Relaxed structures: Pb2ZrTiO6

Biaxial strain was applied to Pb2ZrTiO6 in the (010) plane. Positive strain is tensile. Indices refer to the conventional cell of the ordered crystal (Cm). The atoms and the rest of the lattice relaxed, so that the only stress is the imposed one.

Pb2ZrTiO6 (Cm), relaxed in HISS (our DFT code):
{"group": "Cm", "cell": {"a": 5.922, "b": 5.773, "c": 7.948, "beta": 90.5}, "sites": [["O", "2a", 0.0884, 0.5, 0.9729], ["O", "2a", 0.0906, 0.5, 0.5], ["O", "4b", 0.3232, 0.2637, 0.2273], ["O", "4b", 0.3341, 0.2487, 0.7327], ["Pb", "2a", 0.4857, 0.5, 0.9958], ["Pb", "2a", 0.4869, 0.5, 0.5166], ["Ti", "2a", 0.0195, 0.5, 0.7406], ["Zr", "2a", 0.0433, 0.5, 0.241]]}

Pb2ZrTiO6 (Cm), relaxed in LDA (CP2K):
{"group": "Cm", "cell": {"a": 5.823, "b": 5.712, "c": 7.928, "beta": 90.56}, "sites": [["O", "2a", 0.0862, 0.5, 0.973], ["O", "2a", 0.0891, 0.5, 0.4991], ["O", "4b", 0.3229, 0.2644, 0.2224], ["O", "4b", 0.3284, 0.2519, 0.7315], ["Pb", "2a", 0.4913, 0.5, 0.999], ["Pb", "2a", 0.4928, 0.5, 0.5224], ["Ti", "2a", 0.0226, 0.5, 0.7424], ["Zr", "2a", 0.0445, 0.5, 0.2433]]}

Pb2ZrTiO6 (Cm), -1.5% biaxial strain in the (010) plane, relaxed in HSE06 (our DFT code):
{"group": "Cm", "cell": {"a": 5.884, "b": 5.853, "c": 7.836, "beta": 90.45}, "sites": [["O", "2a", 0.0896, 0.5, 0.9741], ["O", "2a", 0.0907, 0.5, 0.5004], ["O", "4b", 0.3241, 0.2645, 0.2314], ["O", "4b", 0.331, 0.2477, 0.7345], ["Pb", "2a", 0.4901, 0.5, 0.991], ["Pb", "2a", 0.4911, 0.5, 0.5107], ["Ti", "2a", 0.0164, 0.5, 0.7394], ["Zr", "2a", 0.0408, 0.5, 0.2397]]}

Pb2ZrTiO6 (Cm), -1.5% biaxial strain in the (010) plane, relaxed in PBEsol (our DFT code):
{"group": "Cm", "cell": {"a": 5.843, "b": 5.833, "c": 7.82, "beta": 90.32}, "sites": [["O", "2a", 0.0886, 0.5, 0.9751], ["O", "2a", 0.0891, 0.5, 0.5007], ["O", "4b", 0.3246, 0.2662, 0.234], ["O", "4b", 0.3269, 0.2498, 0.7362], ["Pb", "2a", 0.495, 0.5, 0.9859], ["Pb", "2a", 0.4956, 0.5, 0.506], ["Ti", "2a", 0.0168, 0.5, 0.7392], ["Zr", "2a", 0.0409, 0.5, 0.2395]]}

Pb2ZrTiO6 (Cm), -1.5% biaxial strain in the (010) plane, relaxed in r2SCAN (our DFT code):
{"group": "Cm", "cell": {"a": 5.872, "b": 5.864, "c": 7.863, "beta": 90.44}, "sites": [["O", "2a", 0.089, 0.5, 0.9742], ["O", "2a", 0.0901, 0.5, 0.5003], ["O", "4b", 0.3239, 0.2651, 0.2308], ["O", "4b", 0.3292, 0.249, 0.7344], ["Pb", "2a", 0.4926, 0.5, 0.9908], ["Pb", "2a", 0.4936, 0.5, 0.5113], ["Ti", "2a", 0.0171, 0.5, 0.7397], ["Zr", "2a", 0.0405, 0.5, 0.2401]]}

Pb2ZrTiO6 (Cm), -1.5% biaxial strain in the (010) plane, relaxed in HISS (our DFT code):
{"group": "Cm", "cell": {"a": 5.833, "b": 5.83, "c": 7.829, "beta": 90.5}, "sites": [["O", "2a", 0.0889, 0.5, 0.9734], ["O", "2a", 0.0906, 0.5, 0.5004], ["O", "4b", 0.3229, 0.265, 0.2286], ["O", "4b", 0.3308, 0.2484, 0.7331], ["Pb", "2a", 0.491, 0.5, 0.9943], ["Pb", "2a", 0.4922, 0.5, 0.515], ["Ti", "2a", 0.0179, 0.5, 0.7399], ["Zr", "2a", 0.041, 0.5, 0.2404]]}

Pb2ZrTiO6 (Cm), -1.5% biaxial strain in the (010) plane, relaxed in LDA (CP2K):
{"group": "Cm", "cell": {"a": 5.736, "b": 5.777, "c": 7.809, "beta": 90.56}, "sites": [["O", "2a", 0.3945, 0, 0.5005], ["O", "2a", 0.3967, 0, 0.0263], ["O", "4b", 0.158, 0.2483, 0.2679], ["O", "4b", 0.16, 0.2333, 0.7755], ["Pb", "2a", 0.4864, 0.5, 0.4801], ["Pb", "2a", 0.4878, 0.5, 0.0027], ["Ti", "2a", 0.4635, 0, 0.2588], ["Zr", "2a", 0.4422, 0, 0.758]]}

Pb2ZrTiO6 (Cm), -3% biaxial strain in the (010) plane, relaxed in HSE06 (our DFT code):
{"group": "Cm", "cell": {"a": 5.794, "b": 5.913, "c": 7.717, "beta": 90.45}, "sites": [["O", "2a", 0.091, 0.5, 0.9746], ["O", "2a", 0.0914, 0.5, 0.5008], ["O", "4b", 0.3237, 0.2659, 0.2335], ["O", "4b", 0.3279, 0.2475, 0.7355], ["Pb", "2a", 0.4952, 0.5, 0.9881], ["Pb", "2a", 0.4959, 0.5, 0.5075], ["Ti", "2a", 0.0144, 0.5, 0.7388], ["Zr", "2a", 0.038, 0.5, 0.2391]]}

Pb2ZrTiO6 (Cm), -3% biaxial strain in the (010) plane, relaxed in r2SCAN (our DFT code):
{"group": "Cm", "cell": {"a": 5.783, "b": 5.926, "c": 7.743, "beta": 90.44}, "sites": [["O", "2a", 0.0905, 0.5, 0.9748], ["O", "2a", 0.0907, 0.5, 0.5008], ["O", "4b", 0.3239, 0.2669, 0.2338], ["O", "4b", 0.3265, 0.2489, 0.7358], ["Pb", "2a", 0.4973, 0.5, 0.987], ["Pb", "2a", 0.4979, 0.5, 0.5069], ["Ti", "2a", 0.0149, 0.5, 0.7389], ["Zr", "2a", 0.0371, 0.5, 0.2392]]}

Pb2ZrTiO6 (Cm), -3% biaxial strain in the (010) plane, relaxed in HISS (our DFT code):
{"group": "Cm", "cell": {"a": 5.744, "b": 5.89, "c": 7.709, "beta": 90.5}, "sites": [["O", "2a", 0.0903, 0.5, 0.974], ["O", "2a", 0.0912, 0.5, 0.5007], ["O", "4b", 0.3228, 0.2666, 0.2307], ["O", "4b", 0.328, 0.2483, 0.734], ["Pb", "2a", 0.4956, 0.5, 0.9919], ["Pb", "2a", 0.4966, 0.5, 0.512], ["Ti", "2a", 0.016, 0.5, 0.7393], ["Zr", "2a", 0.0379, 0.5, 0.2397]]}

Pb2ZrTiO6 (Cm), -3% biaxial strain in the (010) plane, relaxed in LDA (CP2K):
{"group": "Cm", "cell": {"a": 5.648, "b": 5.842, "c": 7.69, "beta": 90.56}, "sites": [["O", "2a", 0.0881, 0.5, 0.5022], ["O", "2a", 0.0912, 0.5, 0.9771], ["O", "4b", 0.3242, 0.2522, 0.743], ["O", "4b", 0.3251, 0.2704, 0.2477], ["Pb", "2a", 0.4987, 0.5, 0.4867], ["Pb", "2a", 0.4992, 0.5, 0.9664], ["Ti", "2a", 0.0171, 0.5, 0.7368], ["Zr", "2a", 0.0361, 0.5, 0.2364]]}

Pb2ZrTiO6 (Cm), -4.5% biaxial strain in the (010) plane, relaxed in HSE06 (our DFT code):
{"group": "Cm", "cell": {"a": 5.704, "b": 5.978, "c": 7.597, "beta": 90.45}, "sites": [["O", "2a", 0.0927, 0.5, 0.5014], ["O", "2a", 0.0932, 0.5, 0.9753], ["O", "4b", 0.3233, 0.2674, 0.2373], ["O", "4b", 0.3253, 0.2471, 0.7377], ["Pb", "2a", 0.0001, 0, 0.5008], ["Pb", "2a", 0.4998, 0.5, 0.9823], ["Ti", "2a", 0.0122, 0.5, 0.7384], ["Zr", "2a", 0.0339, 0.5, 0.2385]]}

Pb2ZrTiO6 (Cm), -4.5% biaxial strain in the (010) plane, relaxed in PBEsol (our DFT code):
{"group": "Cm", "cell": {"a": 5.665, "b": 5.969, "c": 7.582, "beta": 90.32}, "sites": [["O", "2a", 0.0921, 0.5, 0.5013], ["O", "2a", 0.0926, 0.5, 0.9758], ["O", "4b", 0.3214, 0.249, 0.7385], ["O", "4b", 0.3234, 0.2692, 0.2384], ["Pb", "2a", 0.005, 0, 0.9801], ["Pb", "2a", 0.0051, 0, 0.4989], ["Ti", "2a", 0.0122, 0.5, 0.7385], ["Zr", "2a", 0.0326, 0.5, 0.2385]]}

Pb2ZrTiO6 (Cm), -4.5% biaxial strain in the (010) plane, relaxed in r2SCAN (our DFT code):
{"group": "Cm", "cell": {"a": 5.694, "b": 5.994, "c": 7.623, "beta": 90.44}, "sites": [["O", "2a", 0.0921, 0.5, 0.5014], ["O", "2a", 0.0928, 0.5, 0.9756], ["O", "4b", 0.3235, 0.2686, 0.2381], ["O", "4b", 0.324, 0.2485, 0.7382], ["Pb", "2a", 0.0018, 0, 0.9809], ["Pb", "2a", 0.002, 0, 0.4997], ["Ti", "2a", 0.0126, 0.5, 0.7384], ["Zr", "2a", 0.0328, 0.5, 0.2385]]}

Pb2ZrTiO6 (Cm), -4.5% biaxial strain in the (010) plane, relaxed in optB88-vdW (VASP):
{"group": "Cm", "cell": {"a": 5.709, "b": 6.007, "c": 7.633, "beta": 90.05}, "sites": [["O", "2a", 0.1074, 0.5, 0.0238], ["O", "2a", 0.1075, 0.5, 0.4988], ["O", "4b", 0.3367, 0.2487, 0.2613], ["O", "4b", 0.3393, 0.2678, 0.7613], ["Pb", "2a", 0.023, 0, 0.5019], ["Pb", "2a", 0.023, 0, 0.0209], ["Ti", "2a", 0.0291, 0.5, 0.2613], ["Zr", "2a", 0.051, 0.5, 0.7613]]}

Pb2ZrTiO6 (Cm), -4.5% biaxial strain in the (010) plane, relaxed in HISS (our DFT code):
{"group": "Cm", "cell": {"a": 5.655, "b": 5.952, "c": 7.59, "beta": 90.5}, "sites": [["O", "2a", 0.0922, 0.5, 0.5015], ["O", "2a", 0.0928, 0.5, 0.9751], ["O", "4b", 0.323, 0.2688, 0.237], ["O", "4b", 0.3259, 0.2484, 0.7375], ["Pb", "2a", 0.4994, 0.5, 0.9828], ["Pb", "2a", 0.4998, 0.5, 0.5016], ["Ti", "2a", 0.0137, 0.5, 0.7384], ["Zr", "2a", 0.0334, 0.5, 0.2386]]}

Pb2ZrTiO6 (Cm), -4.5% biaxial strain in the (010) plane, relaxed in LDA (CP2K):
{"group": "Cm", "cell": {"a": 5.561, "b": 5.912, "c": 7.571, "beta": 90.56}, "sites": [["O", "2a", 0.0907, 0.5, 0.5007], ["O", "2a", 0.0917, 0.5, 0.976], ["O", "4b", 0.3224, 0.2524, 0.7377], ["O", "4b", 0.326, 0.2732, 0.2373], ["Pb", "2a", 0.0021, 0, 0.9824], ["Pb", "2a", 0.0025, 0, 0.501], ["Ti", "2a", 0.0141, 0.5, 0.7384], ["Zr", "2a", 0.0313, 0.5, 0.2384]]}

Pb2ZrTiO6 (Cm), -4.5% biaxial strain in the (010) plane, other dimensions held, relaxed in HSE06 (our DFT code):
{"group": "Cm", "cell": {"a": 5.704, "b": 5.797, "c": 7.597, "beta": 90.45}, "sites": [["O", "2a", 0.0909, 0.5, 0.5015], ["O", "2a", 0.0918, 0.5, 0.9756], ["O", "4b", 0.3213, 0.2678, 0.2386], ["O", "4b", 0.3231, 0.2504, 0.7385], ["Pb", "2a", 0.0027, 0, 0.98], ["Pb", "2a", 0.0029, 0, 0.4988], ["Ti", "2a", 0.0165, 0.5, 0.7384], ["Zr", "2a", 0.0355, 0.5, 0.2384]]}

Pb2ZrTiO6 (Cm), -4.5% biaxial strain in the (010) plane, other dimensions held, relaxed in PBEsol (our DFT code):
{"group": "Cm", "cell": {"a": 5.665, "b": 5.771, "c": 7.582, "beta": 90.32}, "sites": [["O", "2a", 0.0905, 0.5, 0.5011], ["O", "2a", 0.0913, 0.5, 0.9761], ["O", "4b", 0.3187, 0.252, 0.7387], ["O", "4b", 0.3215, 0.2699, 0.2389], ["Pb", "2a", 0.0082, 0, 0.9794], ["Pb", "2a", 0.0083, 0, 0.4983], ["Ti", "2a", 0.0165, 0.5, 0.7384], ["Zr", "2a", 0.0339, 0.5, 0.2384]]}

Pb2ZrTiO6 (Cm), -4.5% biaxial strain in the (010) plane, other dimensions held, relaxed in r2SCAN (our DFT code):
{"group": "Cm", "cell": {"a": 5.694, "b": 5.804, "c": 7.623, "beta": 90.44}, "sites": [["O", "2a", 0.0904, 0.5, 0.5013], ["O", "2a", 0.0914, 0.5, 0.9759], ["O", "4b", 0.3216, 0.2691, 0.2388], ["O", "4b", 0.3217, 0.2516, 0.7386], ["Pb", "2a", 0.0047, 0, 0.9796], ["Pb", "2a", 0.0049, 0, 0.4986], ["Ti", "2a", 0.0168, 0.5, 0.7383], ["Zr", "2a", 0.0343, 0.5, 0.2383]]}

Pb2ZrTiO6 (Cm), -4.5% biaxial strain in the (010) plane, other dimensions held, relaxed in HISS (our DFT code):
{"group": "Cm", "cell": {"a": 5.655, "b": 5.773, "c": 7.59, "beta": 90.5}, "sites": [["O", "2a", 0.0902, 0.5, 0.5016], ["O", "2a", 0.0914, 0.5, 0.9755], ["O", "4b", 0.3213, 0.2691, 0.2389], ["O", "4b", 0.3235, 0.2514, 0.7387], ["Pb", "2a", 0.0023, 0, 0.9796], ["Pb", "2a", 0.0025, 0, 0.4986], ["Ti", "2a", 0.0181, 0.5, 0.7383], ["Zr", "2a", 0.0349, 0.5, 0.2383]]}

Pb2ZrTiO6 (Cm), -4.5% biaxial strain in the (010) plane, other dimensions held, relaxed in LDA (CP2K):
{"group": "Cm", "cell": {"a": 5.561, "b": 5.713, "c": 7.571, "beta": 90.56}, "sites": [["O", "2a", 0.089, 0.5, 0.5007], ["O", "2a", 0.0911, 0.5, 0.9765], ["O", "4b", 0.3197, 0.2549, 0.7394], ["O", "4b", 0.324, 0.2739, 0.2407], ["Pb", "2a", 0.0055, 0, 0.9778], ["Pb", "2a", 0.0055, 0, 0.4965], ["Ti", "2a", 0.0185, 0.5, 0.7377], ["Zr", "2a", 0.0321, 0.5, 0.2376]]}
